Crystal record: SrSnO2 (P21/c)

SrSnO2 was built from BaSnO2 (P21/c; itself made from BaSnS2 by substitution) by replacing Ba by Sr.

Method
VASP relaxed the cell in PBEsol, with PBE PAW potentials (O, Sr_sv, Sn_d), a 520 eV cutoff, Gaussian smearing of 0.02 eV. That geometry also served for the hybrid HSE06@PBE (GPAW). A copy was also relaxed with the machine-learned potential SevenNet-l3i5+D3(BJ).

Computing times, on virtual CPUs of a shared server
Method | k-points | One run
PBEsol (VASP) | 5×2×5 | not given
r2SCAN (GPAW) | 5×2×5 | 37 min on 8 CPUs
HSE06@PBE (GPAW) | 3×1×3 | 2.2 min on 6 CPUs
SevenNet-l3i5+D3(BJ) | n/a | under 1 s on 1 CPU
One run is the wall time to compute the 16-atom cell from scratch, at fixed geometry with those k-points, plus any analysis of its bands, orbitals and charges, which differs between methods.

The HSE06@PBE k-mesh misses a band edge, which was reached by a step of 0.36 eV along the PBEsol bands.

Properties
Property | PBEsol | HSE06@PBE | SevenNet-l3i5+D3(BJ)
Band gap (eV) | 1.53 | 2.45 | n/a
Formation energy (eV/atom) | −2.122 | n/a | −2.117
Volume per atom (Å³) | 16.92 | n/a | 17.13
Bulk modulus (GPa) | n/a | n/a | 51

In PBEsol the gap is indirect; the valence edge is mainly O p and Sn s.

Stability
At 0 K, SevenNet-l3i5+D3(BJ) finds no imaginary vibration in a supercell of 64 atoms.

Structure
The crystal is monoclinic (P21/c). Its primitive cell in POSCAR format:
SrSnO2
1.0
5.0715 0 0.1675
0 10.3903 0
-0.4026 0 5.1245
O Sn Sr
8 4 4
Direct
0.4503 0.1809 0.1365
0.5497 0.6809 0.3635
0.5497 0.8191 0.8635
0.4503 0.3191 0.6365
0.8911 0.374 0.2579
0.8911 0.126 0.7579
0.1089 0.626 0.7421
0.1089 0.874 0.2421
0.4795 0.1236 0.7435
0.5205 0.8764 0.2565
0.5205 0.6236 0.7565
0.4795 0.3764 0.2435
0.974 0.1256 0.2522
0.026 0.6256 0.2478
0.026 0.8744 0.7478
0.974 0.3744 0.7522